Relaxed structures: HfMoCN

One point defect at a time was put into HfMoCN: C vacancy; Mo vacancy. The perfect cell has 36 atoms. Its lattice was held, and the atoms relaxed.

A neutral C vacancy in HfMoCN (P3m1), 36-atom cell, relaxed in PBE (VASP):
{"group": "R3m", "cell": {"a": 9.076, "c": 16.696}, "sites": [["C", "3a", 0, 0, 0.5046], ["C", "3a", 0, 0, 0.8394], ["C", "18c", 0.0006, 0.3334, 0.5059], ["Hf", "9b", 0.2215, 0.4429, 0.7516], ["Hf", "9b", 0.2217, 0.4434, 0.0835], ["Hf", "9b", 0.222, 0.4441, 0.4183], ["Mo", "9b", 0.1049, 0.5525, 0.9135], ["Mo", "9b", 0.1104, 0.5552, 0.248], ["Mo", "9b", 0.1106, 0.2211, 0.916], ["N", "3a", 0, 0, 0.3203], ["N", "3a", 0, 0, 0.6624], ["N", "3a", 0, 0, 0.9966], ["N", "18c", 0.0019, 0.3347, 0.6628]]}

A neutral Mo vacancy in HfMoCN (P3m1), 36-atom cell, relaxed in PBE (VASP):
{"group": "R3m", "cell": {"a": 9.076, "c": 16.696}, "sites": [["C", "9b", 0.217, 0.4339, 0.95], ["C", "9b", 0.2216, 0.1108, 0.6154], ["C", "9b", 0.2222, 0.4444, 0.616], ["Hf", "9b", 0.1081, 0.2162, 0.5222], ["Hf", "9b", 0.1084, 0.2168, 0.8623], ["Hf", "9b", 0.1091, 0.2182, 0.2025], ["Mo", "3a", 0, 0, 0.0279], ["Mo", "3a", 0, 0, 0.6902], ["Mo", "18c", 0.0025, 0.3308, 0.0243], ["N", "9b", 0.2137, 0.4273, 0.1102], ["N", "9b", 0.2186, 0.1093, 0.1091], ["N", "9b", 0.2219, 0.4438, 0.4379]]}
